Relaxed structures: CoPtNi

Films of CoPtNi with (11-20) faces were cut to different thicknesses. Each has the bulk's composition, and bare surfaces. The in-plane lattice was held at the bulk's, and all atoms relaxed.

The (11-20) surface of CoPtNi (P3m1), 3.9 Å film, spin-polarized, relaxed in PBEsol (VASP):
9
Lattice="6.2097 0 0 0 4.5337 0 0 0 15.621" pbc="T T F"
Pt 4.117 3.78 6.48
Co 1.999 0.746 6.707
Ni 0.089 2.272 6.669
Pt 4.148 1.512 7.81
Co 2.041 3.031 7.81
Ni 0.031 4.529 7.81
Co 1.999 0.746 8.914
Ni 0.089 2.272 8.952
Pt 4.117 3.78 9.141

The (11-20) surface of CoPtNi (P3m1), 5.2 Å film, spin-polarized, relaxed in PBEsol (VASP):
12
Lattice="6.2097 0 0 0 4.5337 0 0 0 16.9314" pbc="T T F"
Pt 4.096 3.786 6.46
Ni 0.096 2.248 6.749
Co 2.002 0.763 6.789
Pt 4.154 1.514 7.732
Ni 0.054 4.52 7.74
Co 2.018 3.038 7.789
Co 2.018 0.771 9.143
Ni 0.054 2.253 9.192
Pt 4.154 3.78 9.2
Co 2.002 3.03 10.142
Ni 0.096 4.514 10.182
Pt 4.096 1.519 10.472

The (11-20) surface of CoPtNi (P3m1), 6.6 Å film, spin-polarized, relaxed in PBEsol (VASP):
15
Lattice="6.2097 0 0 0 4.5337 0 0 0 18.2419" pbc="T T F"
Pt 4.101 3.781 6.469
Co 1.995 0.748 6.784
Ni 0.101 2.274 6.757
Pt 4.146 1.511 7.714
Ni 0.054 0 7.802
Co 2.018 3.029 7.838
Co 1.981 0.751 9.121
Ni 0.095 2.258 9.121
Pt 4.143 3.774 9.121
Ni 0.054 0 10.44
Co 2.018 3.029 10.404
Pt 4.146 1.511 10.527
Co 1.995 0.748 11.458
Ni 0.101 2.274 11.485
Pt 4.101 3.781 11.773
